Relaxed structures: Cd3Se2Te

In Cd3Se2Te, every Cd atom was replaced by Zn or Hg. Each began in the structure of Cd3Se2Te, and the atoms and the lattice relaxed within its symmetry.

Cd3Se2Te (Imm2), relaxed in PBE (GPAW):
{"group": "Imm2", "cell": {"a": 4.475, "b": 13.414, "c": 6.308}, "sites": [["Cd", "2a", 0, 0, 0.0209], ["Cd", "4d", 0, 0.326, 0.9897], ["Se", "4d", 0, 0.1684, 0.251], ["Te", "2b", 0, 0.5, 0.2476]]}

Hg3Se2Te (Imm2), held on the lattice of Cd3Se2Te, relaxed in PBE (GPAW):
{"group": "Imm2", "cell": {"a": 4.475, "b": 13.414, "c": 6.308}, "sites": [["Hg", "2a", 0, 0, 0.0193], ["Hg", "4d", 0, 0.3274, 0.9908], ["Se", "4d", 0, 0.1684, 0.2505], ["Te", "2b", 0, 0.5, 0.2481]]}
